Relaxed structures: CaHfN2

In CaHfN2, one Ca atom in 16 was replaced by Mg or Cd. All runs used one cell of 64 atoms, in which the atoms and the lattice relaxed.

CaHfN2 (R-3m), relaxed in HSE06 (our DFT code):
{"group": "R-3m", "cell": {"a": 3.279, "c": 16.749}, "sites": [["Ca", "3a", 0, 0, 0], ["Hf", "3b", 0, 0, 0.5], ["N", "6c", 0, 0, 0.2376]]}

CaHfN2 (R-3m), relaxed in PBEsol (Quantum ESPRESSO):
{"group": "R-3m", "cell": {"a": 3.265, "c": 16.648}, "sites": [["Ca", "3a", 0, 0, 0], ["Hf", "3b", 0, 0, 0.5], ["N", "6c", 0, 0, 0.2379]]}

Mg substituting for Ca in CaHfN2 (R-3m), 1 in 16, relaxed in HSE06 (our DFT code):
{"group": "R-3m", "cell": {"a": 13.096, "c": 16.681}, "sites": [["Ca", "9e", 0, 0.5, 0], ["Ca", "18f", 0, 0.2484, 0], ["Ca", "18h", 0.0833, 0.1666, 0.6671], ["Hf", "3b", 0, 0, 0.5], ["Hf", "9d", 0, 0.5, 0.5], ["Hf", "18g", 0, 0.2502, 0.5], ["Hf", "18h", 0.083, 0.166, 0.1652], ["Mg", "3a", 0, 0, 0], ["N", "6c", 0, 0, 0.2367], ["N", "18h", 0.0001, 0.5001, 0.2379], ["N", "18h", 0.0822, 0.1643, 0.9067], ["N", "18h", 0.0834, 0.1668, 0.4289], ["N", "36i", 0.0005, 0.2498, 0.7629]]}

Mg substituting for Ca in CaHfN2 (R-3m), 1 in 16, relaxed in PBEsol (Quantum ESPRESSO):
{"group": "R-3m", "cell": {"a": 13.043, "c": 16.585}, "sites": [["Ca", "9e", 0, 0.5, 0], ["Ca", "18f", 0, 0.2485, 0], ["Ca", "18h", 0.0833, 0.1666, 0.6671], ["Hf", "3b", 0, 0, 0.5], ["Hf", "9d", 0, 0.5, 0.5], ["Hf", "18g", 0, 0.2501, 0.5], ["Hf", "18h", 0.0831, 0.1661, 0.1654], ["Mg", "3a", 0, 0, 0], ["N", "6c", 0, 0, 0.2371], ["N", "18h", 0.0002, 0.5001, 0.2383], ["N", "18h", 0.0824, 0.1648, 0.9069], ["N", "18h", 0.0834, 0.1668, 0.4285], ["N", "36i", 0.0003, 0.2497, 0.7625]]}

Mg substituting for Ca in CaHfN2 (R-3m), 1 in 16, relaxed in r2SCAN (our DFT code):
{"group": "R-3m", "cell": {"a": 13.097, "c": 16.681}, "sites": [["Ca", "9e", 0, 0.5, 0], ["Ca", "18f", 0, 0.2485, 0], ["Ca", "18h", 0.0833, 0.1666, 0.6671], ["Hf", "3b", 0, 0, 0.5], ["Hf", "9d", 0, 0.5, 0.5], ["Hf", "18g", 0, 0.2501, 0.5], ["Hf", "18h", 0.083, 0.166, 0.1653], ["Mg", "3a", 0, 0, 0], ["N", "6c", 0, 0, 0.2368], ["N", "18h", 0.0002, 0.5001, 0.2379], ["N", "18h", 0.0821, 0.1642, 0.9068], ["N", "18h", 0.0834, 0.1668, 0.4288], ["N", "36i", 0.0004, 0.2498, 0.7628]]}

Cd substituting for Ca in CaHfN2 (R-3m), 1 in 16, relaxed in HSE06 (our DFT code):
{"group": "R-3m", "cell": {"a": 13.111, "c": 16.731}, "sites": [["Ca", "9e", 0, 0.5, 0], ["Ca", "18f", 0, 0.2483, 0], ["Ca", "18h", 0.0834, 0.1668, 0.6668], ["Cd", "3a", 0, 0, 0], ["Hf", "3b", 0, 0, 0.5], ["Hf", "9d", 0, 0.5, 0.5], ["Hf", "18g", 0, 0.2501, 0.5], ["Hf", "18h", 0.0834, 0.1667, 0.1663], ["N", "6c", 0, 0, 0.2367], ["N", "18h", 0.0003, 0.5001, 0.7622], ["N", "18h", 0.0833, 0.1667, 0.4291], ["N", "18h", 0.0841, 0.1683, 0.904], ["N", "36i", 0.0002, 0.2499, 0.2375]]}

Cd substituting for Ca in CaHfN2 (R-3m), 1 in 16, relaxed in PBEsol (Quantum ESPRESSO):
{"group": "R-3m", "cell": {"a": 13.057, "c": 16.635}, "sites": [["Ca", "9e", 0, 0.5, 0], ["Ca", "18f", 0, 0.2481, 0], ["Ca", "18h", 0.0834, 0.1669, 0.6668], ["Cd", "3a", 0, 0, 0], ["Hf", "3b", 0, 0, 0.5], ["Hf", "9d", 0, 0.5, 0.5], ["Hf", "18g", 0, 0.2501, 0.5], ["Hf", "18h", 0.0834, 0.1668, 0.1664], ["N", "6c", 0, 0, 0.237], ["N", "18h", 0.0004, 0.5002, 0.7618], ["N", "18h", 0.0833, 0.1666, 0.4287], ["N", "18h", 0.0845, 0.1689, 0.904], ["N", "36i", 0.0004, 0.25, 0.2379]]}

Cd substituting for Ca in CaHfN2 (R-3m), 1 in 16, relaxed in r2SCAN (our DFT code):
{"group": "R-3m", "cell": {"a": 13.111, "c": 16.735}, "sites": [["Ca", "9e", 0, 0.5, 0], ["Ca", "18f", 0, 0.2482, 0], ["Ca", "18h", 0.0834, 0.1669, 0.6668], ["Cd", "3a", 0, 0, 0], ["Hf", "3b", 0, 0, 0.5], ["Hf", "9d", 0, 0.5, 0.5], ["Hf", "18g", 0, 0.2501, 0.5], ["Hf", "18h", 0.0834, 0.1668, 0.1664], ["N", "6c", 0, 0, 0.2369], ["N", "18h", 0.0003, 0.5002, 0.7622], ["N", "18h", "1/12", 0.1667, 0.429], ["N", "18h", 0.0842, 0.1684, 0.9039], ["N", "36i", 0.0003, 0.25, 0.2376]]}
